Relaxed structures: CaSi

In CaSi, every Si atom was replaced by Ag or Sn. Each began in the structure of CaSi, and the atoms and the lattice relaxed within its symmetry.

CaAg (Cmcm), relaxed in PBEsol (VASP):
{"group": "Cmcm", "cell": {"a": 3.964, "b": 11.235, "c": 4.63}, "sites": [["Ag", "4c", 0, 0.4267, 0.25], ["Ca", "4c", 0, 0.142, 0.25]]}

CaSn (Cmcm), relaxed in PBE (SIESTA):
{"group": "Cmcm", "cell": {"a": 4.821, "b": 11.64, "c": 4.396}, "sites": [["Ca", "4c", 0, 0.1338, 0.75], ["Sn", "4c", 0, 0.4133, 0.75]]}
